Crystal record: K3Mn2FeF9 (P63/mmc)

The starting structure is that of CsFeF3 (P63/mmc), with the Fe on one of its sites replaced by Mn, and Cs replaced by K.

VASP relaxed the atoms and the lattice in PBE+U, with PBE PAW potentials (F, K_sv, Mn_pv, Fe_pv), a 520 eV cutoff, Gaussian smearing of 0.05 eV, U = 3.9 eV on Mn d, U = 5.3 eV on Fe d and 4×4×2 k-points along the computed cell's own vectors. r2SCAN was run once at that geometry, with no U, from the same starting spins. The spins are collinear and spin–orbit coupling is left out, so no moment has an orbital part. An atom's moment is the part within a sphere round it, so the atoms' moments needn't add up to the cell's. In a test, such moments on V to Ni lay typically 0.2 to 0.4 μB from measured ordered moments. In a test, a search of spin orders like the one below ended with antiparallel spins for three in four known antiferromagnets, and with parallel ones for seven in eight ferromagnets.

Computing times, on virtual CPUs of a shared Intel Xeon server
Method | k-points | Work | Runs | Total CPU time
PBE+U (VASP) | 4×4×2 | 1 cell of 30 atoms, relaxed | 6 | 4.6 h
r2SCAN (VASP) | 4×4×2 | 1 cell of 30 atoms, fixed geometry | 1 | 2.3 h
A total includes any relaxation, mostly from another method's geometry, and further runs for band edges, spin states, other properties or references, whose cells and meshes can differ.

The PBE+U formation energy is against the pure elements, each relaxed by the same method but with no U on Mn or Fe. It includes the fitted corrections of Wang et al. (2021) that the Materials Project uses: −0.462 eV for each F, −1.668 eV for each Mn and −2.256 eV for each Fe. In a test on known compounds, such values lay typically 0.05 eV per atom from measured enthalpies, and over 0.18 in one case of ten. It doesn't show whether the crystal is stable against other compounds.

The crystal is hexagonal (P63/mmc). Its 30-atom cell in POSCAR format:
K3Mn2FeF9
1.0
6.073 0 0
-3.0365 5.2594 0
0 0 14.8103
F K Mn Fe
18 6 4 2
Direct
0.1635 0.8365 0.5798
0.1635 0.3271 0.9202
0.6729 0.8365 0.9202
0.1635 0.8365 0.9202
0.8365 0.1635 0.4202
0.3271 0.1635 0.0798
0.0226 0.5113 0.75
0.5113 0.0226 0.25
0.5113 0.4887 0.25
0.4887 0.5113 0.75
0.4887 0.9774 0.75
0.9774 0.4887 0.25
0.6729 0.8365 0.5798
0.8365 0.6729 0.0798
0.8365 0.1635 0.0798
0.3271 0.1635 0.4202
0.1635 0.3271 0.5798
0.8365 0.6729 0.4202
0 0 0.75
0 0 0.25
0.6667 0.3333 0.6046
0.3333 0.6667 0.1046
0.3333 0.6667 0.3954
0.6667 0.3333 0.8954
0.6667 0.3333 0.1523
0.3333 0.6667 0.6523
0.3333 0.6667 0.8477
0.6667 0.3333 0.3477
0 0 0.5
0 0 0

Spin moments in μB, in the same order of atoms:
PBE+U: −0.01 0.01 0.01 0.01 −0.01 0.01 0.00 0.00 0.00 0.00 0.00 0.00 −0.01 0.01 0.01 −0.01 −0.01 −0.01 0.00 0.00 0.00 0.00 0.00 0.00 4.65 −4.65 4.65 −4.65 3.76 −3.76
r2SCAN: 0.00 0.00 0.00 0.00 0.00 0.00 0.00 0.00 0.00 0.00 0.00 0.00 0.00 0.00 0.00 0.00 0.00 0.00 0.00 0.00 0.00 0.00 0.00 0.00 4.58 −4.58 4.58 −4.58 3.66 −3.66

Property | Method and value
Net spin moment of the 30-atom cell | PBE+U gives 0.00 μB, r2SCAN gives 0.00 μB
Formation energy | PBE+U gives −2.933 eV/atom
Volume | PBE+U gives 15.77 Å³ per atom

In PBE+U the state given has antiparallel spins that cancel, and a gap at the computed k-points. Its spins started with sizes of 5 μB on Mn and 5 μB on Fe. The crystal was first relaxed from a start with parallel spins, and two other patterns of signs were then tried at that geometry. The lower lay 22 meV per atom of Fe or Mn below the first state, so it was relaxed in its turn and is the one given. The first had parallel spins, with a net moment of 28.00 μB for this cell. An order that wasn't tried may lie lower. The relaxation kept the symmetry of the atoms and their starting spins. Any distortions of under 0.02 Å were then averaged out.